Relaxed structures: Hf5Si4

The amount of As in Hf5Si4 was varied, by putting it in place of one Si atom (8-fold site) in cells of 54, 36 and 18 atoms. In each cell the atoms and the lattice relaxed.

Hf5Si4 (P63/mcm), relaxed in PBEsol (our DFT code):
{"group": "P6_3/mcm", "cell": {"a": 8.062, "c": 5.517}, "sites": [["Hf", "4d", "1/3", "2/3", 0], ["Hf", "6g", 0, 0.2721, 0.25], ["Si", "2b", 0, 0, 0], ["Si", "6g", 0, 0.3924, 0.75]]}

Hf5Si4 (P63/mcm), relaxed in LDA (VASP):
{"group": "P6_3/mcm", "cell": {"a": 8.012, "c": 5.475}, "sites": [["Hf", "4d", "1/3", "2/3", 0], ["Hf", "6g", 0, 0.2727, 0.25], ["Si", "2b", 0, 0, 0], ["Si", "6g", 0, 0.3916, 0.75]]}

Hf5Si4 (P63/mcm), relaxed in r2SCAN+SOC (our DFT code):
{"group": "P6_3/mcm", "cell": {"a": 8.106, "c": 5.551}, "sites": [["Hf", "4d", "1/3", "2/3", 0], ["Hf", "6g", 0, 0.271, 0.25], ["Si", "2b", 0, 0, 0], ["Si", "6g", 0, 0.3939, 0.75]]}

Hf5Si4 (P63/mcm), relaxed in HSE06 (our DFT code):
{"group": "P6_3/mcm", "cell": {"a": 8.125, "c": 5.563}, "sites": [["Hf", "4d", "1/3", "2/3", 0], ["Hf", "6g", 0, 0.2707, 0.25], ["Si", "2b", 0, 0, 0], ["Si", "6g", 0, 0.3943, 0.75]]}

As substituting for Si (8-fold site) in Hf5Si4 (P63/mcm), 4.17% As, relaxed in r2SCAN (our DFT code):
{"group": "R-3m", "cell": {"a": 14.056, "c": 16.705}, "sites": [["As", "3a", 0, 0, 0], ["Hf", "18f", 0, 0.3328, 0], ["Hf", "18g", 0, 0.3334, 0.5], ["Hf", "18h", 0.0899, 0.1797, 0.9139], ["Hf", "18h", 0.0899, 0.1798, 0.5843], ["Hf", "18h", 0.0917, 0.1835, 0.2511], ["Si", "3b", 0, 0, 0.5], ["Si", "6c", 0, 0, 0.1739], ["Si", "6c", 0, 0, 0.3307], ["Si", "18h", 0.0696, 0.5348, 0.7501], ["Si", "18h", 0.0702, 0.5351, 0.4162], ["Si", "18h", 0.0717, 0.5358, 0.0839]]}

As substituting for Si (8-fold site) in Hf5Si4 (P63/mcm), 4.17% As, relaxed in PBEsol (our DFT code):
{"group": "R-3m", "cell": {"a": 13.969, "c": 16.591}, "sites": [["As", "3a", 0, 0, 0], ["Hf", "18f", 0, 0.3329, 0], ["Hf", "18g", 0, 0.3335, 0.5], ["Hf", "18h", 0.0903, 0.1806, 0.9144], ["Hf", "18h", 0.0903, 0.1806, 0.5841], ["Hf", "18h", 0.0918, 0.1837, 0.251], ["Si", "3b", 0, 0, 0.5], ["Si", "6c", 0, 0, 0.1727], ["Si", "6c", 0, 0, 0.3313], ["Si", "18h", 0.0706, 0.5353, 0.7501], ["Si", "18h", 0.0713, 0.5356, 0.4162], ["Si", "18h", 0.0725, 0.5362, 0.084]]}

As substituting for Si (8-fold site) in Hf5Si4 (P63/mcm), 4.17% As, relaxed in HSE06 (our DFT code):
{"group": "R-3m", "cell": {"a": 14.073, "c": 16.732}, "sites": [["As", "3a", 0, 0, 0], ["Hf", "18f", 0, 0.3329, 0], ["Hf", "18g", 0, 0.3334, 0.5], ["Hf", "18h", 0.0898, 0.1796, 0.914], ["Hf", "18h", 0.0898, 0.1796, 0.5844], ["Hf", "18h", 0.0916, 0.1832, 0.251], ["Si", "3b", 0, 0, 0.5], ["Si", "6c", 0, 0, 0.1736], ["Si", "6c", 0, 0, 0.3305], ["Si", "18h", 0.0694, 0.5347, 0.7501], ["Si", "18h", 0.07, 0.535, 0.4162], ["Si", "18h", 0.0715, 0.5357, 0.0839]]}

As substituting for Si (8-fold site) in Hf5Si4 (P63/mcm), 6.25% As, relaxed in r2SCAN (our DFT code):
{"group": "P-31m", "cell": {"a": 8.117, "c": 11.142}, "sites": [["As", "1a", 0, 0, 0], ["Hf", "2c", "1/3", "2/3", 0], ["Hf", "2d", "1/3", "2/3", 0.5], ["Hf", "4h", "1/3", "2/3", 0.2503], ["Hf", "6k", 0, 0.2704, 0.1283], ["Hf", "6k", 0, 0.2736, 0.6231], ["Si", "1b", 0, 0, 0.5], ["Si", "2e", 0, 0, 0.2586], ["Si", "6k", 0, 0.3934, 0.3746], ["Si", "6k", 0, 0.3956, 0.8746]]}

As substituting for Si (8-fold site) in Hf5Si4 (P63/mcm), 6.25% As, relaxed in PBEsol (our DFT code):
{"group": "P-31m", "cell": {"a": 8.066, "c": 11.064}, "sites": [["As", "1a", 0, 0, 0], ["Hf", "2c", "1/3", "2/3", 0], ["Hf", "2d", "1/3", "2/3", 0.5], ["Hf", "4h", "1/3", "2/3", 0.2503], ["Hf", "6k", 0, 0.2714, 0.1278], ["Hf", "6k", 0, 0.2745, 0.6233], ["Si", "1b", 0, 0, 0.5], ["Si", "2e", 0, 0, 0.2576], ["Si", "6k", 0, 0.3918, 0.3746], ["Si", "6k", 0, 0.3942, 0.8747]]}

As substituting for Si (8-fold site) in Hf5Si4 (P63/mcm), 6.25% As, relaxed in HSE06 (our DFT code):
{"group": "P-31m", "cell": {"a": 8.126, "c": 11.16}, "sites": [["As", "1a", 0, 0, 0], ["Hf", "2c", "1/3", "2/3", 0], ["Hf", "2d", "1/3", "2/3", 0.5], ["Hf", "4h", "1/3", "2/3", 0.2503], ["Hf", "6k", 0, 0.2703, 0.1281], ["Hf", "6k", 0, 0.2731, 0.6233], ["Si", "1b", 0, 0, 0.5], ["Si", "2e", 0, 0, 0.2579], ["Si", "6k", 0, 0.3938, 0.3747], ["Si", "6k", 0, 0.3958, 0.8746]]}

As substituting for Si (8-fold site) in Hf5Si4 (P63/mcm), 12.5% As, relaxed in r2SCAN (our DFT code):
{"group": "P-31m", "cell": {"a": 8.121, "c": 5.584}, "sites": [["As", "1a", 0, 0, 0], ["Hf", "2c", "1/3", "2/3", 0], ["Hf", "2d", "1/3", "2/3", 0.5], ["Hf", "6k", 0, 0.2732, 0.2532], ["Si", "1b", 0, 0, 0.5], ["Si", "6k", 0, 0.3948, 0.7484]]}

As substituting for Si (8-fold site) in Hf5Si4 (P63/mcm), 12.5% As, relaxed in PBEsol (our DFT code):
{"group": "P-31m", "cell": {"a": 8.071, "c": 5.543}, "sites": [["As", "1a", 0, 0, 0], ["Hf", "2c", "1/3", "2/3", 0], ["Hf", "2d", "1/3", "2/3", 0.5], ["Hf", "6k", 0, 0.2739, 0.2525], ["Si", "1b", 0, 0, 0.5], ["Si", "6k", 0, 0.3934, 0.7486]]}

As substituting for Si (8-fold site) in Hf5Si4 (P63/mcm), 12.5% As, relaxed in LDA (VASP):
{"group": "P-31m", "cell": {"a": 8.021, "c": 5.498}, "sites": [["As", "1a", 0, 0, 0], ["Hf", "2c", "1/3", "2/3", 0], ["Hf", "2d", "1/3", "2/3", 0.5], ["Hf", "6k", 0, 0.2744, 0.2523], ["Si", "1b", 0, 0, 0.5], ["Si", "6k", 0, 0.3927, 0.7487]]}

As substituting for Si (8-fold site) in Hf5Si4 (P63/mcm), 12.5% As, relaxed in r2SCAN+SOC (our DFT code):
{"group": "P-31m", "cell": {"a": 8.112, "c": 5.584}, "sites": [["As", "1a", 0, 0, 0], ["Hf", "2c", "1/3", "2/3", 0], ["Hf", "2d", "1/3", "2/3", 0.5], ["Hf", "6k", 0, 0.273, 0.2532], ["Si", "1b", 0, 0, 0.5], ["Si", "6k", 0, 0.3949, 0.7485]]}

As substituting for Si (8-fold site) in Hf5Si4 (P63/mcm), 12.5% As, relaxed in HSE06 (our DFT code):
{"group": "P-31m", "cell": {"a": 8.129, "c": 5.592}, "sites": [["As", "1a", 0, 0, 0], ["Hf", "2c", "1/3", "2/3", 0], ["Hf", "2d", "1/3", "2/3", 0.5], ["Hf", "6k", 0, 0.2731, 0.253], ["Si", "1b", 0, 0, 0.5], ["Si", "6k", 0, 0.3949, 0.7484]]}
